Relaxed structures: C5N4

In C5N4, every N atom was replaced by P or As. Each began in the structure of C5N4, and the atoms and the lattice relaxed within its symmetry.

C5N4 (R3c), relaxed in r2SCAN+D3(BJ) (VASP):
{"group": "R3c", "cell": {"a": 8.709, "c": 11.351}, "sites": [["C", "6a", 0, 0, 0.127], ["C", "6a", 0, 0, 0.4967], ["C", "18b", 0.0162, 0.168, 0.17], ["N", "6a", 0, 0, 0.3952], ["N", "18b", 0.0304, 0.3, 0.2025]]}

C5N4 (R3c), relaxed in BEEF-vdW (VASP):
{"group": "R3c", "cell": {"a": 9.212, "c": 11.981}, "sites": [["C", "6a", 0, 0, 0.0031], ["C", "6a", 0, 0, 0.1272], ["C", "18b", 0.0123, 0.1583, 0.1681], ["N", "6a", 0, 0, 0.4064], ["N", "18b", 0.0219, 0.2823, 0.1985]]}

C5N4 (R3c), relaxed in LDA (Quantum ESPRESSO):
{"group": "R3c", "cell": {"a": 8.434, "c": 10.996}, "sites": [["C", "6a", 0, 0, 0.1264], ["C", "6a", 0, 0, 0.4928], ["C", "18b", 0.0204, 0.1735, 0.1709], ["N", "6a", 0, 0, 0.388], ["N", "18b", 0.0214, 0.3962, 0.8722]]}

C5N4 (R3c), relaxed in PBEsol+D3(BJ) (GPAW):
{"group": "R3c", "cell": {"a": 8.665, "c": 11.226}, "sites": [["C", "6a", 0, 0, 0.1266], ["C", "6a", 0, 0, 0.4948], ["C", "18b", 0.0226, 0.1712, 0.1704], ["N", "6a", 0, 0, 0.3918], ["N", "18b", 0.0268, 0.4036, 0.8707]]}

C5N4 (R3c), relaxed in r2SCAN+D4 (VASP):
{"group": "R3c", "cell": {"a": 8.735, "c": 11.375}, "sites": [["C", "6a", 0, 0, 0.127], ["C", "6a", 0, 0, 0.4969], ["C", "18b", 0.0168, 0.1678, 0.1699], ["N", "6a", 0, 0, 0.3956], ["N", "18b", 0.0314, 0.2996, 0.2024]]}

C5N4 (R3c), relaxed in HSE06+D3(BJ) (VASP):
{"group": "R3c", "cell": {"a": 8.846, "c": 11.45}, "sites": [["C", "6a", 0, 0, 0.1269], ["C", "6a", 0, 0, 0.4979], ["C", "18b", 0.0202, 0.1668, 0.1695], ["N", "6a", 0, 0, 0.3977], ["N", "18b", 0.0361, 0.4066, 0.8684]]}

C5N4 (R3c), relaxed in optB88-vdW (SIESTA):
{"group": "R3c", "cell": {"a": 8.572, "c": 11.361}, "sites": [["C", "6a", 0, 0, 0.1271], ["C", "6a", 0, 0, 0.4943], ["C", "18b", 0.0062, 0.1697, 0.1709], ["N", "6a", 0, 0, 0.3899], ["N", "18b", 0.0145, 0.3051, 0.2041]]}

C5P4 (R3c), relaxed in rev-vdW-DF2 (VASP):
{"group": "R3c", "cell": {"a": 9.786, "c": 13.471}, "sites": [["C", "6a", 0, 0, 0.016], ["C", "6a", 0, 0, 0.1262], ["C", "18b", 0.1464, 0.0057, 0.1625], ["P", "6a", 0, 0, 0.4005], ["P", "18b", 0.0432, 0.3714, 0.8688]]}

C5P4 (R3c), relaxed in BEEF-vdW (VASP):
{"group": "R3c", "cell": {"a": 10.831, "c": 14.677}, "sites": [["C", "6a", 0, 0, 0.0253], ["C", "6a", 0, 0, 0.1269], ["C", "18b", 0.1324, 0.0049, 0.1603], ["P", "6a", 0, 0, 0.4198], ["P", "18b", 0.0728, 0.3971, 0.8612]]}

C5P4 (R3c), relaxed in PBEsol+D3(BJ) (GPAW):
{"group": "R3c", "cell": {"a": 8.846, "c": 13.034}, "sites": [["C", "6a", 0, 0, 0.0086], ["C", "6a", 0, 0, 0.1215], ["C", "18b", 0.1681, 0.0221, 0.1593], ["P", "6a", 0, 0, 0.3881], ["P", "18b", 0.0026, 0.3159, 0.2134]]}

C5P4 (R3c), relaxed in HSE06+D3(BJ) (VASP):
{"group": "R3c", "cell": {"a": 9.762, "c": 13.338}, "sites": [["C", "6a", 0, 0, 0.0164], ["C", "6a", 0, 0, 0.1271], ["C", "18b", 0.1463, 0.0061, 0.1631], ["P", "6a", 0, 0, 0.4014], ["P", "18b", 0.0454, 0.3712, 0.8674]]}

C5As4 (R3c), relaxed in rev-vdW-DF2 (VASP):
{"group": "R3c", "cell": {"a": 9.665, "c": 13.746}, "sites": [["As", "6a", 0, 0, 0.3911], ["As", "18b", 0.0045, 0.3051, 0.2112], ["C", "6a", 0, 0, 0.0143], ["C", "6a", 0, 0, 0.1222], ["C", "18b", 0.1513, 0.0126, 0.1585]]}

C5As4 (R3c), relaxed in BEEF-vdW (VASP):
{"group": "R3c", "cell": {"a": 11.089, "c": 14.927}, "sites": [["As", "6a", 0, 0, 0.4143], ["As", "18b", 0.0643, 0.3958, 0.8634], ["C", "6a", 0, 0, 0.0267], ["C", "6a", 0, 0, 0.1267], ["C", "18b", 0.1284, 0.0026, 0.1596]]}

C5As4 (R3c), relaxed in r2SCAN+D4 (VASP):
{"group": "R3c", "cell": {"a": 10.092, "c": 13.874}, "sites": [["As", "6a", 0, 0, 0.3987], ["As", "18b", 0.0407, 0.373, 0.8702], ["C", "6a", 0, 0, 0.0189], ["C", "6a", 0, 0, 0.1257], ["C", "18b", 0.1415, 0.0052, 0.1609]]}

C5As4 (R3c), relaxed in HSE06+D3(BJ) (VASP):
{"group": "R3c", "cell": {"a": 9.903, "c": 13.567}, "sites": [["As", "6a", 0, 0, 0.3949], ["As", "18b", 0.0007, 0.2982, 0.2046], ["C", "6a", 0, 0, 0.0172], ["C", "6a", 0, 0, 0.126], ["C", "18b", 0.1444, 0.0061, 0.1615]]}

C5As4 (R3c), relaxed in optB88-vdW (SIESTA):
{"group": "R3c", "cell": {"a": 10.08, "c": 13.94}, "sites": [["As", "6a", 0, 0, 0.3941], ["As", "18b", 0.0041, 0.3005, 0.2064], ["C", "6a", 0, 0, 0.0162], ["C", "6a", 0, 0, 0.1249], ["C", "18b", 0.145, 0.0057, 0.1607]]}
